Relaxed structures: Ru2Co3Cu5

The amount of Ag in Ru2Co3Cu5 was varied, by putting it in place of one Cu atom (site 1 of 3) in cells of 30 and 10 atoms. In each cell the atoms and the lattice relaxed.

Ru2Co3Cu5 (P-6m2), spin-polarized, relaxed in HSEsol (doubtful):
{"group": "P-6m2", "cell": {"a": 2.569, "c": 21.046}, "sites": [["Co", "1c", "1/3", "2/3", 0], ["Co", "2h", "1/3", "2/3", 0.2046], ["Cu", "1f", "2/3", "1/3", 0.5], ["Cu", "2h", "1/3", "2/3", 0.4018], ["Cu", "2i", "2/3", "1/3", 0.3037], ["Ru", "2i", "2/3", "1/3", 0.1059]]}

Ag substituting for Cu (site 1 of 3) in Ru2Co3Cu5 (P-6m2), 6.67% Ag, spin-polarized, relaxed in PBEsol:
{"group": "P31m", "cell": {"a": 4.457, "c": 20.454}, "sites": [["Ag", "1a", 0, 0, 0.3003], ["Co", "3c", 0, 0.6604, 0.1956], ["Co", "3c", 0, 0.6665, 0.8006], ["Co", "3c", 0, 0.6674, 0.9981], ["Cu", "1a", 0, 0, 0.502], ["Cu", "1a", 0, 0, 0.7019], ["Cu", "2b", "1/3", "2/3", 0.2984], ["Cu", "2b", "1/3", "2/3", 0.5031], ["Cu", "2b", "1/3", "2/3", 0.7018], ["Cu", "3c", 0, 0.658, 0.4035], ["Cu", "3c", 0, 0.6673, 0.6022], ["Ru", "1a", 0, 0, 0.0984], ["Ru", "1a", 0, 0, 0.8983], ["Ru", "2b", "1/3", "2/3", 0.0976], ["Ru", "2b", "1/3", "2/3", 0.8984]]}

Ag substituting for Cu (site 1 of 3) in Ru2Co3Cu5 (P-6m2), 6.67% Ag, spin-polarized, relaxed in r2SCAN (doubtful):
{"group": "P31m", "cell": {"a": 4.484, "c": 20.696}, "sites": [["Ag", "1a", 0, 0, 0.3019], ["Co", "3c", 0, 0.6593, 0.1968], ["Co", "3c", 0, 0.6665, 0.7993], ["Co", "3c", 0, 0.6674, 0.9981], ["Cu", "1a", 0, 0, 0.502], ["Cu", "1a", 0, 0, 0.7002], ["Cu", "2b", "1/3", "2/3", 0.3003], ["Cu", "2b", "1/3", "2/3", 0.5032], ["Cu", "2b", "1/3", "2/3", 0.7], ["Cu", "3c", 0, 0.6571, 0.4045], ["Cu", "3c", 0, 0.6674, 0.6013], ["Ru", "1a", 0, 0, 0.0986], ["Ru", "1a", 0, 0, 0.8983], ["Ru", "2b", "1/3", "2/3", 0.0975], ["Ru", "2b", "1/3", "2/3", 0.8984]]}

Ag substituting for Cu (site 1 of 3) in Ru2Co3Cu5 (P-6m2), 20% Ag, spin-polarized, relaxed in PBEsol:
10
Lattice="2.6026 0 0 -1.3013 2.2539 0 0 0 20.6222" pbc="T T T"
Ru 1.301 0.751 1.923
Co 0 1.503 3.9
Ag 1.301 0.751 6.186
Cu 0 1.503 8.465
Cu 1.301 0.751 10.466
Cu 0 1.503 12.477
Cu 1.301 0.751 14.499
Co 0 1.503 16.504
Ru 1.301 0.751 18.486
Co 0 1.503 20.516

Ag substituting for Cu (site 1 of 3) in Ru2Co3Cu5 (P-6m2), 20% Ag, spin-polarized, relaxed in r2SCAN (doubtful):
10
Lattice="2.6177 0 0 -1.3088 2.267 0 0 0 20.9019" pbc="T T T"
Ru 1.309 0.756 1.939
Co 0 1.511 3.965
Ag 1.309 0.756 6.301
Cu 0 1.511 8.61
Cu 1.309 0.756 10.618
Cu 0 1.511 12.634
Cu 1.309 0.756 14.665
Co 0 1.511 16.703
Ru 1.309 0.756 18.738
Co 0 1.511 20.788

Ag substituting for Cu (site 1 of 3) in Ru2Co3Cu5 (P-6m2), 20% Ag, spin-polarized, relaxed in HSE06 (doubtful):
10
Lattice="2.6662 0 0 -1.3331 2.309 0 0 0 21.4515" pbc="T T T"
Ru 1.333 0.77 2.058
Co 0 1.539 4.128
Ag 1.333 0.77 6.499
Cu 0 1.539 8.818
Cu 1.333 0.77 10.871
Cu 0 1.539 12.935
Cu 1.333 0.77 14.997
Co 0 1.539 17.098
Ru 1.333 0.77 19.178
Co 0 1.539 21.402

Ag substituting for Cu (site 1 of 3) in Ru2Co3Cu5 (P-6m2), 20% Ag, spin-polarized, relaxed in HSEsol (doubtful):
10
Lattice="2.6284 0 0 -1.3142 2.2763 0 0 0 21.1283" pbc="T T T"
Ru 1.314 0.759 2.052
Co 0 1.518 4.091
Ag 1.314 0.759 6.413
Cu 0 1.518 8.695
Cu 1.314 0.759 10.713
Cu 0 1.518 12.746
Cu 1.314 0.759 14.777
Co 0 1.518 16.84
Ru 1.314 0.759 18.897
Co 0 1.518 20.981
